CaHg3STe3 (Amm2)

CaHg3STe3 was built from MgZn3STe3 (Amm2; itself made from ZnTe by substitution) by replacing Zn by Hg, then replacing Mg by Ca.

Method
r2SCAN: meta-GGA DFT (VASP), gave the structure
HSE06: hybrid DFT (VASP), relaxed for itself
PBEsol: plane-wave DFT (VASP), relaxed for itself

Computing times, on virtual CPUs of a shared Intel Xeon server
Method | k-points | One run
r2SCAN (VASP) | 5×3×3 | 2.9 min on 1 CPU
PBEsol (VASP) | 5×3×3 | 2 min on 1 CPU
SCAN (VASP) | 5×3×3 | 3.4 min on 1 CPU
HSEsol (VASP) | 3×2×2 | 97 s on 4 CPUs
HSE06 (VASP) | 4×2×2 | 2.3 min on 12 CPUs
One run is the wall time to compute the 8-atom cell from scratch, at fixed geometry with those k-points, plus any analysis of its bands, orbitals and charges, which differs between methods. Semilocal runs correct the energies, forces and stresses of HSE06 (VASP) for a coarse k-mesh, and a single run's time leaves them out.

A machine-learned potential finds that this structure, once disturbed, distorts and gains at least 50 meV per atom. Spin-orbit coupling is left out of the properties listed below, though the crystal holds Hg and Te. The formation energy's elemental references include the S8 molecule. The HSE06 k-mesh is coarse, which can put its gap about 0.1 eV off.

Structure
The crystal is orthorhombic (Amm2). Its primitive cell in POSCAR format:
CaHg3STe3
1.0
4.6208 0 0
0 4.6439 6.5675
0 -4.6439 6.5675
Ca S Hg Te
1 1 3 3
Direct
0 0.2487 0.2487
0.5 0.6256 0.6256
0 0.7402 0.7402
0.5 0.2787 0.7357
0.5 0.7357 0.2787
0 0.1193 0.6424
0 0.6424 0.1193
0.5 0.1094 0.1094

Ca has 4 Te at 2.95 to 2.99 Å.

Stability
At 0 K, r2SCAN finds a vibration that is very soft or unstable.

Properties
Property | r2SCAN | HSE06 | PBEsol
Band gap (eV) | 0.00 | 0.30 | 0.00
Formation energy (eV/atom) | −0.451 | −0.483 | −0.351
Volume per atom (Å³) | 35.23 | 35.13 | 34.16
Harmonic-mean electron mass (m_e) | n/a | 0.051 | n/a
Harmonic-mean hole mass (m_e) | n/a | 0.27 | n/a
Highest TO phonon at Γ (cm⁻¹) | n/a | n/a | 222

It has no band gap in r2SCAN.